Relaxed structures: CeLaFe2Si2

In CeLaFe2Si2, every Si atom was replaced by Ge or Pb. Each began in the structure of CeLaFe2Si2, and the atoms and the lattice relaxed within its symmetry.

CeLaFe2Si2 (P4mm), relaxed in PBEsol (VASP):
{"group": "P4mm", "cell": {"a": 4.018, "c": 6.819}, "sites": [["Ce", "1a", 0, 0, 0.7028], ["Fe", "2c", 0, 0.5, 0.991], ["La", "1b", 0.5, 0.5, 0.324], ["Si", "1a", 0, 0, 0.1641], ["Si", "1b", 0.5, 0.5, 0.8272]]}

CeLaFe2Ge2 (P4mm), held on the lattice of CeLaFe2Si2, relaxed in PBEsol (VASP):
{"group": "P4mm", "cell": {"a": 4.018, "c": 6.821}, "sites": [["Ce", "1a", 0, 0, 0.7055], ["Fe", "2c", 0, 0.5, 0.99], ["Ge", "1a", 0, 0, 0.1788], ["Ge", "1b", 0.5, 0.5, 0.811], ["La", "1b", 0.5, 0.5, 0.3246]]}
